Relaxed structures: VNbO4

One point defect at a time was put into VNbO4: O vacancy (site 3 of 4); Nb vacancy. The perfect cell has 36 atoms. Its lattice was held, and the atoms relaxed.

VNbO4 (P21), spin-polarized, relaxed in PBEsol:
{"group": "P2_1", "cell": {"a": 5.527, "b": 4.703, "c": 5.538, "beta": 115.84}, "sites": [["Nb", "2a", 0.0025, 0.4996, 0.2511], ["O", "2a", 0.1505, 0.3017, 0.6027], ["O", "2a", 0.1509, 0.1976, 0.1016], ["O", "2a", 0.3508, 0.7977, 0.8979], ["O", "2a", 0.3517, 0.703, 0.3978], ["V", "2a", 0.4992, 0.5005, 0.7509]]}

A neutral O vacancy (site 3 of 4) in VNbO4 (P21), 36-atom cell, spin-polarized, relaxed in PBEsol:
35
Lattice="5.5237 4.7026 -0.1868 2.2441 -4.7026 -5.0628 -3.2796 4.7026 -4.876" pbc="T T T"
Nb 3.847 4.693 -8.874
V 1.284 2.191 -8.845
O -0.01 -0.938 -8.011
O 2.7 3.294 -8.048
O 3.961 0.921 -7.098
O 3.96 5.615 -7.122
O 1.176 1.441 -7.039
Nb 2.803 -2.335 -6.271
V 0.047 -0.022 -6.315
Nb 2.827 2.326 -6.276
Nb 2.867 7.054 -6.299
V 0.11 4.796 -6.127
O 4.426 3.298 -5.661
O 4.417 -1.39 -5.605
O 1.66 -0.908 -5.498
O -1.083 3.345 -5.521
O 1.651 3.751 -5.528
O 5.598 0.971 -4.706
O -0.064 1.017 -4.584
O 2.802 6.113 -4.572
O 2.839 -3.266 -4.527
O 2.841 1.351 -4.513
O 0.097 5.634 -4.476
V 4.466 2.314 -3.914
Nb 1.386 0.174 -3.837
V -1.155 2.43 -3.694
Nb 1.795 4.61 -3.731
O 3.35 3.711 -3.095
O 0.566 -1.408 -3.019
O 0.513 3.263 -3.024
O 4.518 1.369 -2.174
O 1.789 0.892 -2.062
O -1.013 1.415 -1.98
V 3.35 4.71 -1.356
O 4.934 3.758 -0.683

A neutral Nb vacancy in VNbO4 (P21), 36-atom cell, spin-polarized, relaxed in PBEsol:
35
Lattice="5.5237 4.7026 -0.1868 2.2441 -4.7026 -5.0628 -3.2796 4.7026 -4.876" pbc="T T T"
V 1.168 2.382 -8.758
Nb 3.875 4.845 -8.727
O 2.752 3.277 -8.07
O 0.036 -0.908 -7.985
O 3.97 0.864 -7.105
O 1.174 1.41 -7.081
O 4.062 5.578 -7.06
V 0.161 0.124 -6.316
Nb 2.999 2.339 -6.265
V 0.047 4.672 -6.25
O 4.411 -1.421 -5.62
O 1.666 -0.88 -5.564
O 4.446 3.282 -5.643
O 1.689 3.779 -5.586
O -0.943 3.383 -5.312
O 5.564 0.908 -4.691
O 2.84 -3.243 -4.588
O 2.848 1.447 -4.572
O 0.105 0.981 -4.544
O 0.11 5.706 -4.495
O 2.943 6.126 -4.437
V -1.134 2.456 -3.927
Nb 1.734 4.826 -3.927
Nb 1.561 -0.103 -3.701
V 4.45 2.256 -3.666
O 5.94 3.265 -3.349
O 3.258 -0.987 -3.112
O 0.507 3.266 -3.034
O 3.275 3.725 -3.022
O 4.298 1.309 -2.293
O 4.457 6.1 -2.138
O 1.69 0.894 -2.005
Nb 0.419 2.322 -1.365
V 3.367 4.455 -1.307
O 4.784 3.86 -0.67
